Relaxed structures: SnGe3Se3Te

The amount of P in SnGe3Se3Te was varied, by putting it in place of one Se atom (next to 3 Ge) in cells of 32 and 16 atoms. In each cell the atoms and the lattice relaxed.

P substituting for Se (next to 3 Ge) in SnGe3Se3Te (Pm), 8.33% P, relaxed in rev-vdW-DF2 (VASP):
32
Lattice="0 8.8818 0.0214 -7.9882 4.4409 0.0107 0 -4.296 11.3861" pbc="T T T"
Sn -7.982 4.031 1.414
Sn -4 4.031 1.414
Sn -7.976 8.449 1.409
Sn -4.006 8.449 1.409
Se -1.999 2.1 1.806
Se -5.991 6.517 1.838
Se -1.996 6.541 1.817
Se -5.991 11.005 1.886
Se -0.026 0.048 4.206
Se -3.968 4.489 4.217
Se -7.975 8.885 4.217
Se -4.007 8.885 4.217
Ge -5.991 1.704 4.409
Ge -2.042 1.763 4.359
Ge -5.991 6.175 4.42
Ge -1.952 6.204 4.37
Ge -7.858 3.14 6.876
Ge -4.124 3.14 6.876
Ge -7.961 7.302 7.097
Ge -4.022 7.302 7.097
P -5.991 4.769 7.164
Se -2.023 0.191 7.263
Se -1.971 4.632 7.273
Se -5.991 8.993 7.372
Ge -5.991 4.847 9.525
Ge -2.046 0.451 9.772
Te -7.97 2.408 9.775
Te -4.012 2.408 9.775
Ge -1.948 4.892 9.782
Ge -5.991 0.5 9.891
Te -7.985 6.747 9.888
Te -3.997 6.747 9.888

P substituting for Se (next to 3 Ge) in SnGe3Se3Te (Pm), 16.7% P, relaxed in rev-vdW-DF2 (VASP):
16
Lattice="3.9048 -4.6461 0.0511 3.9048 4.6461 -0.0511 -3.9048 -0.0081 11.0349" pbc="T T T"
Sn -0.01 -0.516 1.261
Sn 3.915 -0.516 1.261
Se 1.952 -2.45 1.751
Se 1.952 2.36 1.871
Se -0.014 0.034 4.043
Se 3.919 0.034 4.043
Ge 1.952 -2.893 4.287
Ge 1.952 1.491 4.939
Ge 0.019 -1.541 6.581
Ge 3.885 -1.541 6.581
P 1.952 -0.053 6.963
Se -1.952 0.088 7.088
Te -0.017 -2.336 9.35
Te 0.017 2.31 9.299
Ge 1.952 0.38 9.361
Ge -1.952 0.439 9.652
